Ta3NbC2 (P21/m)

This crystal was built from Ta3NbC2 (P2/m; itself made from Ta2C by substitution) by rearranging the Nb and Ta atoms into a pattern of space group P21/m.

VASP relaxed the cell in r2SCAN, with PBE PAW potentials (C, Nb_sv, Ta_pv), a 520 eV cutoff, Gaussian smearing of 0.1 eV. That geometry also served for WC (ABINIT). A copy was also relaxed with PBEsol (Quantum ESPRESSO) and the machine-learned potential MACE-MPA-0.

Computing times, on virtual CPUs of a shared Intel Xeon server
Method | k-points | One run
r2SCAN (VASP) | 6×10×3 | not given
r2SCAN (GPAW) | 6×10×3 | 4.8 min on 8 CPUs
PBEsol (Quantum ESPRESSO) | 6×10×3 | not given
WC (ABINIT) | 6×10×3 | not given
SCAN (VASP) | 6×10×3 | not given
MACE-MPA-0 | n/a | under 1 s on 1 CPU
One run is the wall time to compute the 12-atom cell from scratch, at fixed geometry with those k-points, plus any analysis of its bands, orbitals and charges, which differs between methods.

The formation energy's elemental references include diamond-cubic C. The density of states is a broadened average over interpolated bands, and can be 20% or more from the value at the Fermi level itself. The k-mesh alone can make changes of about 3% in the density of states, so its trend here is hardly resolved.

Formation energy (eV/atom): r2SCAN gives −0.699, PBEsol gives −0.643, MACE-MPA-0 gives −0.611
Volume per atom (Å³): r2SCAN gives 13.90, PBEsol gives 13.67, MACE-MPA-0 gives 13.89
Bulk modulus (GPa): MACE-MPA-0 gives 283
Density of states within 0.4 eV of E_F (states/eV per atom): r2SCAN gives 0.27, PBEsol gives 0.34, WC gives 0.34

It has no band gap in r2SCAN, and the states at the Fermi level are mainly Ta d and Nb d.

At 0 K, MACE-MPA-0 finds no imaginary vibration in a supercell of 48 atoms.

The crystal is monoclinic, P21/m (No. 11), with a = 5.399 Å, b = 3.121 Å, c = 9.900 Å, β = 90.1°. Its sites are C 2e (0.251, 1/4, 0.251), 2e (0.252, 1/4, 0.749); Nb 2e (0.083, 3/4, 0.124); Ta 2e (0.583, 1/4, 0.623), 2e (0.083, 3/4, 0.623), 2e (0.582, 1/4, 0.124).